Relaxed structures from a DFT study of Zn on Ti's site in PbTiO3 (P4mm)

They can include metastable forms and reference structures, such as a clean host or a free molecule. Learned potentials proposed many of the starting structures, and made any amorphous part.

A periodic cell (O36Pb12Ti11Zn, charge -2), relaxed in r2SCAN:
60
Lattice="7.6846 -3.8423 4.4826 3.8423 7.6846 -4.4826 -3.8423 7.6846 4.4826" pbc="T T T"
Pb 3.888 7.733 -4.343
O 3.833 5.74 -2.817
Ti 5.774 5.76 -2.351
O 1.925 1.921 -0.673
O 1.909 5.759 -0.625
O 5.778 5.788 -0.584
O 1.954 9.607 -0.592
Pb 7.689 3.851 0.087
Pb 0.015 7.665 0.086
Pb 3.918 7.75 0.082
Pb 7.622 7.751 0.085
Pb 3.917 11.459 0.078
Pb 0.012 11.552 0.073
Pb 0.05 3.792 0.154
Pb 3.782 3.797 0.158
O 7.685 1.91 1.644
O -0.005 9.602 1.632
O 1.914 -0.072 1.667
O 5.777 -0.003 1.677
O -0.067 1.918 1.663
O 3.905 1.921 1.676
O 5.785 3.845 1.681
O 9.58 3.834 1.667
O 1.92 3.916 1.674
O 0.004 5.787 1.678
O 3.86 5.779 1.692
O 7.678 5.764 1.665
O 1.919 7.696 1.655
O 5.771 7.664 1.722
O 3.819 9.604 1.718
O 1.911 11.515 1.661
Ti 5.751 1.92 2.137
Ti 9.602 1.918 2.102
Ti 1.937 5.765 2.141
Ti 5.771 5.75 2.143
Ti 9.61 5.774 2.121
Ti 1.904 9.607 2.12
Ti 5.766 9.608 2.081
Zn 1.913 1.909 2.291
O 5.764 -1.908 3.896
O 5.747 1.928 3.903
O 1.934 5.742 3.906
O -1.907 5.762 3.891
O 5.784 5.757 3.903
O 1.917 9.605 3.88
O 5.751 9.593 3.858
O 1.922 1.93 4.239
Pb 3.755 3.757 4.551
Pb -0.06 7.729 4.635
Pb 3.828 7.692 4.555
O 5.763 3.833 6.134
O 3.831 5.761 6.133
O 5.753 7.682 6.109
O 5.751 0.016 6.174
O 3.864 1.925 6.206
O 1.922 3.863 6.209
O 0.012 5.743 6.177
Ti 5.747 5.75 6.534
Ti 5.781 1.921 6.616
Ti 1.918 5.779 6.621

A periodic cell (O36Pb12Ti11Zn), relaxed in r2SCAN:
60
Lattice="7.6846 -3.8423 4.4826 3.8423 7.6846 -4.4826 -3.8423 7.6846 4.4826" pbc="T T T"
Pb 3.855 7.742 -4.328
O 3.851 5.806 -2.798
Ti 5.826 5.86 -2.452
O 1.974 1.999 -0.703
O 6.073 6.095 -0.68
O 1.904 5.738 -0.616
O 1.901 9.586 -0.546
Pb 0.053 3.777 0.141
Pb 3.762 3.782 0.089
Pb 7.625 3.843 0.101
Pb 0.058 7.67 0.122
Pb 3.972 7.68 0.078
Pb 3.846 11.545 0.068
Pb 0.012 11.572 0.099
Pb 7.647 7.688 0.303
O 1.935 -0.033 1.46
O 5.753 -0.001 1.544
O 3.937 1.925 1.487
O 1.967 3.869 1.649
O 1.902 7.669 1.647
O 0.011 9.599 1.619
O 3.872 9.571 1.616
O 1.963 11.554 1.638
O -0.087 1.93 1.691
O 7.653 1.889 1.703
O 9.526 3.861 1.673
O -0.014 5.716 1.679
O 3.885 5.789 1.681
O 7.646 5.822 1.653
O 5.8 3.837 1.793
O 5.793 7.658 1.794
Ti 1.941 9.612 2.049
Ti 5.698 1.864 2.127
Ti 9.575 1.916 2.113
Ti 1.953 5.733 2.125
Zn 1.99 1.879 2.2
Ti 5.731 5.716 2.246
Ti 9.61 5.737 2.174
Ti 5.75 9.628 2.166
O 5.418 -1.617 3.822
O 1.989 9.621 3.803
O 5.446 1.633 3.893
O -1.88 5.705 3.908
O 1.964 5.718 3.881
O 5.69 9.641 3.926
O 5.737 5.733 4.003
O 2.331 1.497 4.105
Pb -0.034 7.783 4.443
Pb 3.826 7.722 4.528
Pb 3.783 3.753 4.591
O 0.014 5.758 5.973
O 5.655 -0.005 6.139
O 5.768 7.705 6.109
O 5.752 3.814 6.162
O 1.9 3.852 6.193
O 3.802 5.771 6.212
O 3.845 1.91 6.282
Ti 5.735 5.781 6.508
Ti 5.783 1.933 6.637
Ti 1.867 5.835 6.552

A periodic cell (O36Pb12Ti11Zn, charge -1, atomic moments summing to 0.9 μB), relaxed in r2SCAN:
60
Lattice="7.6846 -3.8423 4.4826 3.8423 7.6846 -4.4826 -3.8423 7.6846 4.4826" pbc="T T T"
Pb 3.869 7.749 -4.346
O 3.835 5.753 -2.829
Ti 5.774 5.8 -2.393
O 1.947 1.954 -0.694
O 1.909 5.745 -0.635
O 5.838 5.875 -0.622
O 1.927 9.608 -0.594
Pb 0.056 3.786 0.131
Pb 3.784 3.788 0.133
Pb 7.666 3.853 0.074
Pb 0.017 7.656 0.087
Pb 3.9 7.698 0.068
Pb 3.848 11.544 0.095
Pb 0.001 11.556 0.068
Pb 7.606 7.742 0.19
O 1.923 -0.057 1.586
O 5.771 -0.007 1.649
O 3.919 1.921 1.611
O 7.673 1.907 1.649
O 7.665 5.789 1.645
O 1.91 7.684 1.64
O 0.004 9.606 1.61
O 1.935 11.53 1.623
O -0.07 1.925 1.658
O 5.788 3.846 1.705
O 9.564 3.844 1.659
O 1.939 3.899 1.657
O 0 5.757 1.664
O 3.862 5.781 1.686
O 3.841 9.59 1.653
O 5.765 7.665 1.762
Ti 5.743 1.907 2.136
Ti 9.592 1.916 2.094
Ti 1.937 5.753 2.133
Ti 9.611 5.761 2.123
Ti 1.916 9.604 2.08
Ti 5.754 9.618 2.12
Zn 1.934 1.912 2.222
Ti 5.752 5.74 2.172
O 1.942 9.607 3.835
O 5.7 -1.874 3.866
O 5.682 1.869 3.906
O -1.865 5.722 3.889
O 1.935 5.74 3.895
O 5.768 5.734 3.931
O 5.718 9.624 3.887
O 2.088 1.732 4.17
Pb 3.818 7.71 4.545
Pb 3.799 3.781 4.561
Pb -0.051 7.757 4.577
O 5.72 0.011 6.144
O 5.77 3.829 6.14
O 0.011 5.737 6.103
O 3.829 5.752 6.139
O 5.753 7.689 6.093
O 3.856 1.924 6.24
O 1.913 3.846 6.162
Ti 5.751 5.765 6.516
Ti 5.786 1.925 6.614
Ti 1.916 5.786 6.588

A periodic cell (O69Pb23Ti22Zn, charge -2), relaxed in r2SCAN:
115
Lattice="-11.5269 3.8423 0 0 -11.5269 4.4826 -3.8423 7.6846 8.9651" pbc="T T T"
Pb -11.47 3.897 0.175
O -3.843 -1.937 1.671
O -9.599 -0.008 1.661
O -5.752 -0.009 1.67
O -1.94 -0.013 1.698
O -11.53 1.893 1.703
O -7.671 1.894 1.696
O -3.842 1.908 1.667
O -9.603 3.772 1.688
Ti -9.606 -1.917 2.116
Ti -5.762 -1.923 2.126
Ti -1.918 -1.924 2.137
Ti -5.754 1.922 2.135
Ti -9.598 1.925 2.153
Ti -1.914 1.92 2.153
O -9.605 -5.761 3.822
O -5.753 -5.761 3.873
O -1.931 -5.756 3.891
O -9.603 -1.908 3.871
O -5.756 -1.913 3.882
O -1.932 -1.933 3.894
O -9.599 1.933 3.919
O -5.748 1.909 3.893
O -1.905 1.92 3.921
O -9.602 5.773 4.257
Pb -3.844 -7.684 4.596
Pb -3.856 -3.843 4.59
Pb -11.528 0.001 4.589
Pb -7.684 0.002 4.585
Pb -3.827 0.002 4.581
Pb -3.839 3.848 4.581
Pb -11.455 3.912 4.567
Pb -7.748 3.914 4.567
Pb -7.741 -7.629 4.658
Pb -11.474 -3.897 4.656
Pb -7.744 -3.897 4.654
O -9.607 -0.001 6.146
O -5.752 0.007 6.149
O -5.741 -7.689 6.186
O -1.944 -7.678 6.181
O -11.595 -5.765 6.167
O -7.618 -5.76 6.17
O -3.842 -5.751 6.15
O -9.607 -3.772 6.163
O -5.745 -3.828 6.18
O -1.93 -3.833 6.157
O -11.538 -1.895 6.178
O -7.675 -1.894 6.175
O -3.838 -1.907 6.155
O -11.525 1.918 6.169
O -7.684 1.917 6.161
O -3.848 1.925 6.151
O -13.449 3.848 6.168
O -9.603 3.816 6.208
O -5.753 3.849 6.164
O -11.55 5.765 6.212
O -7.654 5.766 6.214
O -13.451 7.683 6.159
Ti -5.773 -5.76 6.635
Ti -1.928 -5.761 6.618
Ti -9.605 -1.929 6.629
Ti -5.762 -1.915 6.614
Ti -1.913 -1.91 6.607
Ti -9.603 1.905 6.617
Ti -5.773 1.933 6.6
Ti -13.46 5.768 6.619
Ti -9.6 5.765 6.56
Ti -5.743 5.768 6.631
Zn -9.61 -5.765 6.786
O -9.602 5.758 8.341
O -5.776 -5.759 8.403
O -13.462 -1.909 8.375
O -9.604 -1.936 8.397
O -5.755 -1.903 8.371
O -13.447 1.924 8.368
O -9.601 1.9 8.379
O -5.767 1.921 8.359
O -13.468 5.767 8.379
O -5.746 5.751 8.389
O -13.443 9.588 8.357
Pb -11.454 -3.911 9.046
Pb -7.76 -3.917 9.046
Pb -11.508 3.862 9.043
Pb -3.865 -3.846 9.061
Pb -11.522 -0.021 9.061
Pb -7.683 -0.015 9.067
Pb -3.853 0.009 9.059
Pb -7.689 3.853 9.05
Pb -3.839 3.858 9.074
Pb -11.512 7.689 9.058
Pb -7.679 7.675 9.06
O -3.832 -5.763 10.634
O -11.52 -1.915 10.648
O -3.848 -1.916 10.616
O -13.448 -0.002 10.615
O -9.604 0.006 10.637
O -5.766 0.002 10.636
O -11.522 1.924 10.612
O -7.684 1.921 10.632
O -3.848 1.922 10.64
O -9.605 3.841 10.627
O -5.773 3.835 10.639
O -13.445 3.85 10.609
O -11.522 5.763 10.63
O -9.604 -3.814 10.699
O -5.757 -3.844 10.651
O -7.688 -1.912 10.65
Ti -13.448 1.925 11.036
Ti -13.434 -1.928 11.084
Ti -9.605 -1.904 11.118
Ti -5.774 -1.93 11.088
Ti -9.605 1.924 11.084
Ti -5.765 1.92 11.101
O -5.777 -1.926 12.843
O -9.599 -1.911 12.876

A periodic cell (O36Pb12Ti11Zn, charge -1, net moment 1 μB), relaxed in HSE06:
60
Lattice="7.6846 -3.8423 4.4826 3.8423 7.6846 -4.4826 -3.8423 7.6846 4.4826" pbc="T T T"
Pb 3.87 7.739 -4.313
O 3.832 5.752 -2.827
Ti 5.772 5.792 -2.381
O 1.942 1.946 -0.706
O 1.914 5.767 -0.668
O 5.827 5.854 -0.652
O 1.918 9.608 -0.637
Pb 7.659 3.861 0.106
Pb 0.016 7.663 0.115
Pb 3.897 7.689 0.11
Pb 3.849 11.546 0.131
Pb -0.002 11.55 0.105
Pb 0.043 3.798 0.156
Pb 3.795 3.796 0.159
Pb 7.589 7.761 0.245
O 1.928 -0.084 1.568
O 5.776 -0.011 1.649
O -0.088 1.931 1.645
O 3.945 1.924 1.584
O 7.674 1.907 1.648
O 1.94 3.914 1.639
O 7.657 5.813 1.623
O 1.914 7.683 1.634
O 0.004 9.605 1.62
O 3.844 9.59 1.648
O 1.939 11.524 1.61
O 9.552 3.848 1.659
O 5.794 3.853 1.707
O -0.003 5.76 1.665
O 3.862 5.788 1.689
O 5.765 7.669 1.768
Ti 5.747 1.907 2.147
Ti 9.591 1.92 2.098
Ti 1.933 5.751 2.139
Ti 9.607 5.762 2.12
Ti 1.92 9.604 2.083
Ti 5.749 9.623 2.138
Zn 1.945 1.904 2.191
Ti 5.746 5.74 2.176
O 5.691 -1.874 3.834
O -1.868 5.711 3.848
O 1.951 9.61 3.797
O 5.689 1.884 3.875
O 1.936 5.74 3.861
O 5.765 5.729 3.898
O 5.712 9.628 3.862
O 2.135 1.697 4.142
Pb 3.811 3.794 4.608
Pb -0.036 7.74 4.603
Pb 3.819 7.703 4.586
O 5.696 0.014 6.113
O 5.767 3.832 6.144
O 0.01 5.723 6.096
O 3.832 5.748 6.148
O 5.752 7.688 6.103
O 3.852 1.928 6.25
O 1.917 3.841 6.16
Ti 5.754 5.768 6.543
Ti 5.785 1.926 6.613
Ti 1.91 5.785 6.601

A periodic cell (O36Pb12Ti11Zn, charge -2), relaxed in HSE06:
60
Lattice="7.6846 -3.8423 4.4826 3.8423 7.6846 -4.4826 -3.8423 7.6846 4.4826" pbc="T T T"
Pb 3.896 7.736 -4.3
O 3.832 5.736 -2.82
Ti 5.776 5.755 -2.345
O 1.925 1.922 -0.703
O 1.911 5.76 -0.661
O 5.775 5.777 -0.618
O 1.943 9.605 -0.626
Pb 7.689 3.85 0.12
Pb 0.015 7.664 0.125
Pb 3.922 7.753 0.105
Pb 7.614 7.755 0.107
Pb 3.92 11.454 0.101
Pb 0.012 11.554 0.109
Pb 0.054 3.786 0.196
Pb 3.779 3.795 0.203
O 7.688 1.911 1.636
O -0.007 9.602 1.631
O 1.916 -0.087 1.658
O 5.781 -0.004 1.676
O -0.084 1.918 1.652
O 3.922 1.921 1.668
O 5.789 3.846 1.684
O 9.578 3.834 1.663
O 1.92 3.932 1.663
O 0.002 5.789 1.676
O 3.86 5.781 1.695
O 7.674 5.763 1.662
O 1.917 7.699 1.652
O 5.77 7.664 1.716
O 3.818 9.603 1.711
O 1.911 11.513 1.655
Ti 5.758 1.919 2.143
Ti 9.604 1.918 2.107
Ti 1.936 5.772 2.144
Ti 9.604 5.777 2.127
Ti 1.904 9.609 2.124
Ti 5.766 9.61 2.086
Ti 5.77 5.751 2.153
Zn 1.914 1.912 2.297
O 1.914 9.605 3.844
O 5.752 9.594 3.821
O 5.762 -1.909 3.862
O 5.755 1.925 3.869
O 1.931 5.75 3.871
O -1.904 5.76 3.858
O 5.783 5.754 3.874
O 1.92 1.928 4.231
Pb 3.749 3.75 4.573
Pb 3.831 7.694 4.591
Pb -0.068 7.733 4.682
O 5.765 3.836 6.13
O 3.833 5.761 6.13
O 5.755 7.681 6.104
O 5.748 0.019 6.172
O 3.864 1.925 6.198
O 1.923 3.864 6.198
O 0.014 5.742 6.175
Ti 5.746 5.749 6.547
Ti 5.78 1.924 6.624
Ti 1.921 5.778 6.627

A periodic cell (O36Pb12Ti11Zn, charge -1, net moment 1 μB), relaxed in HSE06:
60
Lattice="7.6846 -3.8423 4.4826 3.8423 7.6846 -4.4826 -3.8423 7.6846 4.4826" pbc="T T T"
Pb 3.893 7.737 -4.355
O 3.838 5.734 -2.847
Ti 5.757 5.782 -2.34
O 1.933 1.924 -0.714
O 1.973 5.82 -0.667
O 5.727 5.854 -0.611
O 2.02 9.57 -0.629
O 5.553 9.379 -0.325
Pb 7.68 3.84 0.139
Pb 0.043 7.666 0.093
Pb 7.645 7.696 0.136
Pb 3.849 11.492 0.131
Pb 0.02 11.565 0.105
Pb 0.054 3.788 0.168
Pb 3.789 3.798 0.194
Pb 3.936 7.758 0.257
O 1.91 -0.097 1.606
O -0.08 1.922 1.592
O 7.691 1.926 1.647
O 9.587 3.842 1.641
O 1.964 7.705 1.611
O 0.006 9.583 1.628
O 5.79 -0.006 1.684
O 3.909 1.909 1.685
O 1.929 3.928 1.681
O 5.768 3.853 1.692
O 0.011 5.81 1.668
O 3.864 5.819 1.653
O 7.676 5.764 1.684
O 1.91 11.518 1.657
O 5.768 7.667 1.785
O 3.829 9.61 1.766
Ti 9.619 1.936 2.099
Ti 1.918 5.763 2.143
Ti 9.633 5.761 2.126
Ti 1.904 9.626 2.135
Ti 5.776 9.621 2.146
Zn 1.901 1.898 2.226
Ti 5.75 1.917 2.152
Ti 5.783 5.743 2.173
O 5.755 -1.91 3.835
O -1.914 5.738 3.819
O 5.763 1.924 3.878
O 5.74 5.704 3.896
O 1.933 5.774 3.865
O 1.895 9.602 3.852
O 5.782 9.63 3.87
Pb 3.848 3.849 4.622
Pb 3.817 7.714 4.594
Pb -0.056 7.746 4.656
O 5.74 3.834 6.101
O 3.837 5.742 6.101
O 5.759 7.686 6.112
O 5.763 0.007 6.156
O 3.838 1.916 6.155
O 1.921 3.839 6.155
O 0.002 5.74 6.178
Ti 5.769 5.766 6.536
Ti 5.772 1.911 6.586
Ti 1.907 5.773 6.603

A periodic cell (O36Pb12Ti11Zn), relaxed in HSE06:
60
Lattice="7.6846 -3.8423 4.4826 3.8423 7.6846 -4.4826 -3.8423 7.6846 4.4826" pbc="T T T"
Pb 3.864 7.73 -4.302
O 3.846 5.806 -2.794
Ti 5.826 5.855 -2.431
O 1.967 1.986 -0.717
O 6.061 6.078 -0.705
O 1.902 5.75 -0.647
O 1.893 9.592 -0.592
Pb 3.771 3.786 0.123
Pb 7.622 3.845 0.128
Pb 0.053 7.68 0.148
Pb 3.975 7.678 0.112
Pb 0.009 11.569 0.138
Pb 3.841 11.557 0.106
Pb 0.051 3.784 0.168
Pb 7.635 7.694 0.353
O 1.94 -0.055 1.45
O 5.754 -0.005 1.547
O 3.963 1.928 1.469
O 1.972 3.88 1.64
O 7.64 5.84 1.621
O 1.904 7.668 1.633
O 0.009 9.6 1.623
O 3.875 9.569 1.608
O 1.965 11.551 1.633
O -0.102 1.936 1.688
O 7.652 1.887 1.698
O 9.514 3.863 1.673
O -0.02 5.712 1.676
O 3.885 5.796 1.683
O 5.803 3.845 1.787
O 5.798 7.66 1.793
Ti 5.704 1.864 2.143
Ti 9.572 1.917 2.122
Ti 1.949 5.736 2.124
Ti 1.941 9.611 2.052
Zn 2.015 1.866 2.192
Ti 5.722 5.716 2.242
Ti 9.608 5.731 2.166
Ti 5.748 9.632 2.177
O 5.401 -1.601 3.798
O 1.964 5.723 3.84
O 1.994 9.615 3.763
O 5.461 1.652 3.864
O -1.882 5.704 3.864
O 5.686 9.64 3.896
O 5.737 5.73 3.962
O 2.397 1.437 4.08
Pb -0.023 7.771 4.467
Pb 3.79 3.76 4.64
Pb 3.823 7.715 4.57
O 0.014 5.753 5.977
O 5.624 -0.001 6.104
O 5.767 7.703 6.119
O 1.896 3.85 6.193
O 5.751 3.82 6.163
O 3.8 5.77 6.221
O 3.842 1.913 6.282
Ti 5.732 5.786 6.533
Ti 5.78 1.941 6.633
Ti 1.858 5.845 6.575

A periodic cell (O36Pb12Ti11Zn, charge -1, net moment 1 μB), relaxed in DD-RSH-CAM:
60
Lattice="7.6846 -3.8423 4.4826 3.8423 7.6846 -4.4826 -3.8423 7.6846 4.4826" pbc="T T T"
Pb 3.867 7.731 -4.313
O 3.825 5.747 -2.831
Ti 5.76 5.782 -2.383
O 1.947 1.942 -0.699
O 1.915 5.778 -0.681
O 5.793 5.814 -0.669
O 1.913 9.606 -0.645
Pb 7.666 3.856 0.12
Pb 0.014 7.665 0.128
Pb 3.868 7.668 0.147
Pb -0.005 11.542 0.112
Pb 0.039 3.805 0.171
Pb 3.8 3.799 0.177
Pb 7.635 7.718 0.225
Pb 3.831 11.562 0.156
O 1.926 -0.09 1.581
O -0.098 1.925 1.627
O 3.95 1.923 1.594
O 7.675 1.905 1.644
O 1.936 3.93 1.628
O 7.664 5.797 1.632
O 1.916 7.682 1.637
O 0.003 9.609 1.63
O 1.936 11.522 1.607
O 5.777 -0.013 1.667
O 9.559 3.842 1.658
O 5.797 3.86 1.702
O -0.006 5.764 1.672
O 3.863 5.79 1.695
O 5.766 7.67 1.745
O 3.845 9.592 1.653
Zn 1.935 1.915 2.135
Ti 5.758 1.917 2.147
Ti 9.59 1.921 2.099
Ti 1.927 5.754 2.141
Ti 9.605 5.758 2.122
Ti 1.924 9.602 2.081
Ti 5.756 9.617 2.131
Ti 5.755 5.75 2.17
O 5.703 -1.892 3.818
O -1.869 5.701 3.834
O 1.953 9.608 3.782
O 5.719 9.616 3.846
O 5.729 1.913 3.862
O 1.928 5.745 3.854
O 5.773 5.736 3.883
O 2.045 1.784 4.118
Pb 3.836 3.825 4.639
Pb -0.032 7.735 4.628
Pb 3.819 7.702 4.601
O 5.714 0.013 6.121
O 5.765 3.837 6.146
O 0.01 5.72 6.108
O 3.84 5.747 6.148
O 5.752 7.684 6.114
O 3.852 1.93 6.227
O 1.92 3.839 6.16
Ti 5.776 1.921 6.612
Ti 1.917 5.776 6.6
Ti 5.761 5.769 6.561

A periodic cell (O36Pb12Ti11Zn, charge -2), relaxed in DD-RSH-CAM:
60
Lattice="7.6846 -3.8423 4.4826 3.8423 7.6846 -4.4826 -3.8423 7.6846 4.4826" pbc="T T T"
Pb 3.888 7.732 -4.288
O 3.832 5.736 -2.821
Ti 5.777 5.743 -2.349
O 1.922 1.922 -0.713
O 1.911 5.763 -0.676
O 5.778 5.778 -0.635
O 1.941 9.604 -0.64
Pb 7.69 3.852 0.135
Pb 0.007 7.665 0.14
Pb 3.922 7.749 0.128
Pb 7.621 7.752 0.129
Pb 3.919 11.461 0.121
Pb 0.007 11.551 0.123
Pb 0.045 3.793 0.206
Pb 3.787 3.8 0.211
O 7.692 1.91 1.631
O -0.007 9.603 1.634
O 1.917 -0.101 1.654
O 5.783 -0.003 1.682
O -0.098 1.919 1.651
O 3.937 1.921 1.665
O 5.79 3.845 1.69
O 9.578 3.833 1.665
O 1.921 3.946 1.659
O 0.002 5.79 1.681
O 3.86 5.777 1.701
O 7.671 5.761 1.662
O 1.914 7.701 1.652
O 5.771 7.661 1.705
O 3.815 9.604 1.697
O 1.909 11.51 1.653
Ti 5.769 1.919 2.144
Ti 9.604 1.917 2.106
Ti 1.937 5.783 2.146
Ti 9.592 5.777 2.126
Ti 1.903 9.608 2.122
Ti 5.766 9.609 2.068
Ti 5.769 5.751 2.152
Zn 1.915 1.914 2.304
O 5.759 -1.911 3.847
O -1.909 5.759 3.843
O 1.92 9.606 3.828
O 5.748 9.591 3.792
O 5.753 1.928 3.858
O 1.935 5.747 3.859
O 5.782 5.756 3.86
O 1.922 1.928 4.247
Pb 3.755 3.755 4.596
Pb 3.829 7.687 4.605
Pb -0.057 7.726 4.69
O 5.767 3.837 6.138
O 3.835 5.763 6.138
O 5.753 7.682 6.104
O 5.752 0.018 6.179
O 3.866 1.927 6.188
O 1.923 3.865 6.187
O 0.014 5.746 6.179
Ti 5.745 5.749 6.546
Ti 5.779 1.924 6.621
Ti 1.921 5.777 6.625

A periodic cell (O36Pb12Ti11Zn, charge -1, net moment 1 μB), relaxed in DD-RSH-CAM:
60
Lattice="7.6846 -3.8423 4.4826 3.8423 7.6846 -4.4826 -3.8423 7.6846 4.4826" pbc="T T T"
Pb 3.881 7.728 -4.314
O 3.826 5.731 -2.822
Ti 5.757 5.775 -2.345
O 1.922 1.915 -0.694
O 1.942 5.813 -0.661
O 5.76 5.795 -0.63
O 1.961 9.598 -0.631
Pb 7.683 3.836 0.142
Pb 0.022 7.665 0.118
Pb 3.836 11.533 0.147
Pb -0.002 11.559 0.127
Pb 0.044 3.794 0.182
Pb 3.81 3.81 0.196
Pb 3.888 7.701 0.217
Pb 7.687 7.672 0.155
O 1.916 -0.096 1.623
O -0.086 1.923 1.621
O 3.931 1.915 1.649
O 1.93 3.939 1.649
O 1.949 7.698 1.621
O 1.914 11.521 1.645
O 5.79 -0.014 1.685
O 7.684 1.918 1.653
O 9.579 3.835 1.664
O 5.776 3.856 1.692
O -0.003 5.804 1.678
O 3.866 5.809 1.66
O 7.68 5.769 1.678
O 5.774 7.67 1.748
O -0.005 9.588 1.651
O 3.832 9.606 1.725
Zn 1.919 1.914 2.143
Ti 9.609 1.933 2.118
Ti 1.917 5.761 2.135
Ti 9.622 5.758 2.135
Ti 1.917 9.617 2.119
Ti 5.771 9.616 2.132
Ti 5.757 1.918 2.153
Ti 5.774 5.753 2.158
O 5.746 -1.915 3.828
O -1.919 5.732 3.815
O 1.938 5.768 3.849
O 1.923 9.6 3.823
O 5.773 9.617 3.849
O 5.76 1.927 3.869
O 5.741 5.717 3.873
O 1.833 1.823 4.14
Pb 3.819 7.7 4.613
Pb 3.863 3.866 4.654
Pb -0.044 7.733 4.667
O 5.734 3.841 6.111
O 3.838 5.735 6.111
O 5.746 7.68 6.138
O 5.75 0.012 6.15
O 3.84 1.92 6.165
O 1.921 3.841 6.166
O 0.008 5.733 6.158
Ti 5.767 1.912 6.595
Ti 1.906 5.767 6.607
Ti 5.771 5.772 6.564

A periodic cell (O36Pb12Ti11Zn), relaxed in DD-RSH-CAM:
60
Lattice="7.6846 -3.8423 4.4826 3.8423 7.6846 -4.4826 -3.8423 7.6846 4.4826" pbc="T T T"
Pb 3.868 7.728 -4.288
O 3.845 5.804 -2.796
Ti 5.826 5.845 -2.428
O 1.973 1.982 -0.724
O 1.901 5.753 -0.659
O 6.05 6.064 -0.718
O 1.881 9.596 -0.613
Pb 3.763 3.779 0.148
Pb 7.624 3.84 0.149
Pb 3.975 7.674 0.137
Pb 0.008 11.568 0.146
Pb 3.836 11.568 0.121
Pb 0.061 3.78 0.189
Pb 0.055 7.689 0.156
Pb 7.63 7.693 0.356
O 1.94 -0.07 1.455
O 3.974 1.924 1.475
O 5.752 -0.005 1.559
O 1.972 3.889 1.641
O 7.636 5.851 1.607
O 1.904 7.669 1.625
O 0.01 9.603 1.621
O 3.877 9.571 1.61
O 1.966 11.547 1.63
O -0.116 1.934 1.686
O 7.654 1.885 1.694
O 9.513 3.862 1.679
O -0.025 5.714 1.674
O 3.884 5.799 1.692
O 5.804 3.85 1.785
O 5.801 7.662 1.787
Ti 1.943 9.607 2.046
Ti 5.714 1.868 2.146
Ti 9.573 1.918 2.124
Ti 1.944 5.741 2.12
Zn 2.028 1.854 2.191
Ti 5.722 5.72 2.236
Ti 9.599 5.731 2.156
Ti 5.748 9.633 2.179
O 1.994 9.611 3.745
O 5.393 -1.595 3.785
O -1.88 5.698 3.844
O 1.952 5.73 3.825
O 5.478 1.666 3.853
O 5.743 5.735 3.947
O 5.685 9.636 3.885
O 2.426 1.405 4.077
Pb -0.021 7.772 4.48
Pb 3.819 7.713 4.587
Pb 3.794 3.775 4.666
O 0.015 5.753 5.984
O 5.61 0.003 6.085
O 5.768 7.702 6.125
O 5.749 3.823 6.161
O 1.896 3.85 6.196
O 3.802 5.773 6.218
O 3.839 1.916 6.273
Ti 5.733 5.786 6.539
Ti 5.774 1.944 6.626
Ti 1.857 5.847 6.578
